Relaxed structures: AuCN

In AuCN, every Au atom was replaced by Cu or Ag. Each began in the structure of AuCN, and the atoms and the lattice relaxed within its symmetry.

AuCN (P6mm), relaxed in r2SCAN+D3(BJ) (VASP) (doubtful):
{"group": "P6mm", "cell": {"a": 3.344, "c": 5.073}, "sites": [["Au", "1a", 0, 0, 0.9999], ["C", "1a", 0, 0, 0.38], ["N", "1a", 0, 0, 0.6086]]}

AuCN (P6mm), relaxed in PBEsol+D3(BJ) (GPAW):
{"group": "P6mm", "cell": {"a": 3.204, "c": 5.096}, "sites": [["Au", "1a", 0, 0, 0.9995], ["C", "1a", 0, 0, 0.3806], ["N", "1a", 0, 0, 0.6084]]}

AuCN (P6mm), relaxed in optB88-vdW (SIESTA):
{"group": "P6mm", "cell": {"a": 3.321, "c": 5.155}, "sites": [["Au", "1a", 0, 0, 0.9992], ["C", "1a", 0, 0, 0.3796], ["N", "1a", 0, 0, 0.6097]]}

CuCN (P6mm), relaxed in r2SCAN+D3(BJ) (VASP) (doubtful):
{"group": "P6mm", "cell": {"a": 3.267, "c": 4.778}, "sites": [["C", "1a", 0, 0, 0.3749], ["Cu", "1a", 0, 0, 0.9956], ["N", "1a", 0, 0, 0.618]]}

CuCN (P6mm), relaxed in rev-vdW-DF2 (VASP):
{"group": "P6mm", "cell": {"a": 3.367, "c": 4.804}, "sites": [["C", "1a", 0, 0, 0.3749], ["Cu", "1a", 0, 0, 0.9955], ["N", "1a", 0, 0, 0.618]]}

CuCN (P6mm), relaxed in PBEsol+D3(BJ) (GPAW):
{"group": "P6mm", "cell": {"a": 3.127, "c": 4.777}, "sites": [["C", "1a", 0, 0, 0.3747], ["Cu", "1a", 0, 0, 0.9956], ["N", "1a", 0, 0, 0.6182]]}

CuCN (P6mm), relaxed in optB88-vdW (SIESTA):
{"group": "P6mm", "cell": {"a": 3.285, "c": 4.835}, "sites": [["C", "1a", 0, 0, 0.3737], ["Cu", "1a", 0, 0, 0.9952], ["N", "1a", 0, 0, 0.6196]]}

AgCN (P6mm), unstable to distortion according to a learned potential, relaxed in r2SCAN+D3(BJ) (VASP) (doubtful):
{"group": "P6mm", "cell": {"a": 3.342, "c": 5.184}, "sites": [["Ag", "1a", 0, 0, 0.9975], ["C", "1a", 0, 0, 0.3837], ["N", "1a", 0, 0, 0.6073]]}

AgCN (P6mm), unstable to distortion according to a learned potential, relaxed in PBEsol+D3(BJ) (GPAW):
{"group": "P6mm", "cell": {"a": 3.221, "c": 5.137}, "sites": [["Ag", "1a", 0, 0, 0.9974], ["C", "1a", 0, 0, 0.3826], ["N", "1a", 0, 0, 0.6085]]}

AgCN (P6mm), unstable to distortion according to a learned potential, relaxed in optB88-vdW (SIESTA):
{"group": "P6mm", "cell": {"a": 3.365, "c": 5.26}, "sites": [["Ag", "1a", 0, 0, 0.9968], ["C", "1a", 0, 0, 0.383], ["N", "1a", 0, 0, 0.6087]]}

CuCN (P6mm), held on the lattice of AuCN, relaxed in PBEsol+D3(BJ) (GPAW):
{"group": "P6mm", "cell": {"a": 3.205, "c": 5.096}, "sites": [["C", "1a", 0, 0, 0.3806], ["Cu", "1a", 0, 0, 0.9962], ["N", "1a", 0, 0, 0.6117]]}

CuCN (P6mm), held on the lattice of AuCN, relaxed in optB88-vdW (SIESTA):
{"group": "P6mm", "cell": {"a": 3.321, "c": 5.155}, "sites": [["C", "1a", 0, 0, 0.3797], ["Cu", "1a", 0, 0, 0.9956], ["N", "1a", 0, 0, 0.6131]]}
